Sn2SiGe2 (R3m)

The starting structure is that of Sn (Fd-3m), with 1/5 of the Sn replaced by Si and 2/5 of the Sn replaced by Ge in one ordered arrangement.

The geometry is from r2SCAN (500 eV cutoff) under symmetry constraints. Values from the hybrid HISS and the machine-learned potential PET-OMat-S follow a separate relaxation.

Computing times, on virtual CPUs of a shared AMD EPYC server
Method | k-points | One run
r2SCAN | 9×9×9 | 2.8 min on 2 CPUs
r2SCAN+SOC | 9×9×9 | 4.7 min on 6 CPUs
HSE06 | 9×9×9 | 2.8 min on 16 CPUs
HISS | 9×9×9 | 2 min on 16 CPUs
PET-OMat-S | n/a | under 1 s on 1 CPU
One run is the wall time to compute the 10-atom cell from scratch, at fixed geometry with those k-points, plus any analysis of its bands, orbitals and charges, which differs between methods.

HISS tends to make a metal's bands too wide and its moments too large, so a GGA is often nearer to measurement. HISS is a doubly range-separated hybrid on PBE, with exact exchange only at middle range. The density of states is a broadened average over interpolated bands, and can be 20% or more from the value at the Fermi level itself.

The crystal is trigonal (R3m). Its primitive cell in POSCAR format:
Sn2SiGe2
1.0
-4.2313 0 0
2.1156 -3.6644 0
2.1156 1.2215 17.4096
Si Ge Sn
2 4 4
Direct
0.4074 0.7037 0.1111
0.6934 0.8467 0.5401
0.2097 0.1048 0.3145
0.905 0.4525 0.3575
0.9998 0.4999 0.4997
0.7853 0.8927 0.678
0.1077 0.0539 0.1616
0.4877 0.2439 0.7316
0.5955 0.2978 0.8933
0.3084 0.6542 0.9626

Formation energy (eV/atom): r2SCAN gives 0.121, PET-OMat-S gives 0.113
Volume per atom (Å³): r2SCAN gives 26.99, HISS gives 26.42, PET-OMat-S gives 27.97
Bulk modulus (GPa): PET-OMat-S gives 48
Density of states at E_F (states/eV per atom): r2SCAN gives 0.07, HISS gives 0.03
Highest phonon at Γ (cm⁻¹): r2SCAN gives 366, PET-OMat-S gives 353

It has no band gap in r2SCAN. It has none in HISS either.

At 0 K, r2SCAN finds no imaginary vibration at the zone centre. In r2SCAN it is unstable against its elements.